Relaxed structures: Ni2Au2In3Sn3

The amount of Ga in Ni2Au2In3Sn3 was varied, by putting it in place of one Sn atom (site 3 of 3) in cells of 30 and 20 atoms. In each cell the atoms and the lattice relaxed.

Ni2Au2In3Sn3 (P3m1), relaxed in r2SCAN (GPAW):
{"group": "P3m1", "cell": {"a": 4.289, "c": 13.092}, "sites": [["Au", "1b", "1/3", "2/3", 0.3477], ["Au", "1c", "2/3", "1/3", 0.8495], ["In", "1b", "1/3", "2/3", 0.577], ["In", "1c", "2/3", "1/3", 0.0823], ["In", "1c", "2/3", "1/3", 0.445], ["Ni", "1b", "1/3", "2/3", 0.1459], ["Ni", "1c", "2/3", "1/3", 0.6488], ["Sn", "1a", 0, 0, 0.2312], ["Sn", "1a", 0, 0, 0.7259], ["Sn", "1b", "1/3", "2/3", 0.9465]]}

Ni2Au2In3Sn3 (P3m1), relaxed in PBE (SIESTA):
{"group": "P3m1", "cell": {"a": 4.362, "c": 13.228}, "sites": [["Au", "1b", "1/3", "2/3", 0.3469], ["Au", "1c", "2/3", "1/3", 0.8483], ["In", "1b", "1/3", "2/3", 0.5773], ["In", "1c", "2/3", "1/3", 0.0822], ["In", "1c", "2/3", "1/3", 0.4442], ["Ni", "1b", "1/3", "2/3", 0.1463], ["Ni", "1c", "2/3", "1/3", 0.6493], ["Sn", "1a", 0, 0, 0.232], ["Sn", "1a", 0, 0, 0.7278], ["Sn", "1b", "1/3", "2/3", 0.9457]]}

Ga substituting for Sn (site 3 of 3) in Ni2Au2In3Sn3 (P3m1), 11.1% Ga, relaxed in PBEsol (VASP):
{"group": "P31m", "cell": {"a": 7.355, "c": 13.017}, "sites": [["Au", "3c", 0, 0.3257, 0.8467], ["Au", "3c", 0, 0.6668, 0.3473], ["Ga", "1a", 0, 0, 0.7218], ["In", "3c", 0, 0.3321, 0.0809], ["In", "3c", 0, 0.3343, 0.4462], ["In", "3c", 0, 0.67, 0.5799], ["Ni", "3c", 0, 0.33, 0.6505], ["Ni", "3c", 0, 0.6659, 0.1462], ["Sn", "1a", 0, 0, 0.2329], ["Sn", "2b", "1/3", "2/3", 0.2323], ["Sn", "2b", "1/3", "2/3", 0.7284], ["Sn", "3c", 0, 0.6648, 0.9437]]}

Ga substituting for Sn (site 3 of 3) in Ni2Au2In3Sn3 (P3m1), 11.1% Ga, relaxed in PBE (SIESTA):
{"group": "P31m", "cell": {"a": 7.524, "c": 13.232}, "sites": [["Au", "3c", 0, 0.3333, 0.6528], ["Au", "3c", 0, 0.6752, 0.1539], ["Ga", "1a", 0, 0, 0.2775], ["In", "3c", 0, 0.3299, 0.4192], ["In", "3c", 0, 0.6656, 0.5538], ["In", "3c", 0, 0.6685, 0.9191], ["Ni", "3c", 0, 0.3344, 0.8534], ["Ni", "3c", 0, 0.6705, 0.3495], ["Sn", "1a", 0, 0, 0.7681], ["Sn", "2b", "1/3", "2/3", 0.272], ["Sn", "2b", "1/3", "2/3", 0.769], ["Sn", "3c", 0, 0.3361, 0.0558]]}

Ga substituting for Sn (site 3 of 3) in Ni2Au2In3Sn3 (P3m1), 16.7% Ga, relaxed in PBEsol (VASP) (doubtful):
20
Lattice="3.6727 -2.1204 0.0131 3.6727 2.1204 0.0131 -0.0928 0 26.0029" pbc="T T T"
Sn 4.894 0 0.8
Au 2.441 0 2.031
Ga -0.013 0 3.558
Ni 2.432 0 4.52
In 4.878 0 5.36
In 2.423 0 7.151
Au 4.867 0 8.465
Sn -0.035 0 9.937
Ni 4.857 0 11.096
In 2.406 0 11.937
Sn 4.848 0 13.719
Au 2.395 0 14.975
Sn -0.059 0 16.55
Ni 2.386 0 17.583
In 4.831 0 18.543
In 2.376 0 20.253
Au 4.82 0 21.539
Sn -0.082 0 23.038
Ni 4.811 0 24.156
In 2.359 0 25.026

Ga substituting for Sn (site 3 of 3) in Ni2Au2In3Sn3 (P3m1), 16.7% Ga, relaxed in r2SCAN (GPAW):
20
Lattice="3.6901 -2.1305 0.0132 3.6901 2.1305 0.0132 -0.0935 0 26.2032" pbc="T T T"
Sn 4.917 0 0.791
Au 2.453 0 2.041
Ga -0.013 0 3.632
Ni 2.444 0 4.552
In 4.901 0 5.377
In 2.434 0 7.186
Au 4.89 0 8.52
Sn -0.036 0 10.039
Ni 4.88 0 11.184
In 2.417 0 12.018
Sn 4.871 0 13.808
Au 2.406 0 15.085
Sn -0.06 0 16.706
Ni 2.397 0 17.722
In 4.854 0 18.681
In 2.387 0 20.401
Au 4.843 0 21.7
Sn -0.083 0 23.242
Ni 4.833 0 24.345
In 2.37 0 25.21

Ga substituting for Sn (site 3 of 3) in Ni2Au2In3Sn3 (P3m1), 16.7% Ga, relaxed in PBE (SIESTA):
20
Lattice="3.7579 -2.1697 0.0134 3.7579 2.1697 0.0134 -0.0943 0 26.4229" pbc="T T T"
Sn 5.008 0 0.804
Au 2.498 0 2.076
Ga -0.013 0 3.621
Ni 2.489 0 4.592
In 4.991 0 5.424
In 2.479 0 7.265
Au 4.98 0 8.596
Sn -0.036 0 10.114
Ni 4.97 0 11.268
In 2.462 0 12.123
Sn 4.961 0 13.937
Au 2.451 0 15.224
Sn -0.06 0 16.827
Ni 2.442 0 17.865
In 4.943 0 18.833
In 2.432 0 20.583
Au 4.932 0 21.891
Sn -0.084 0 23.433
Ni 4.923 0 24.543
In 2.415 0 25.424
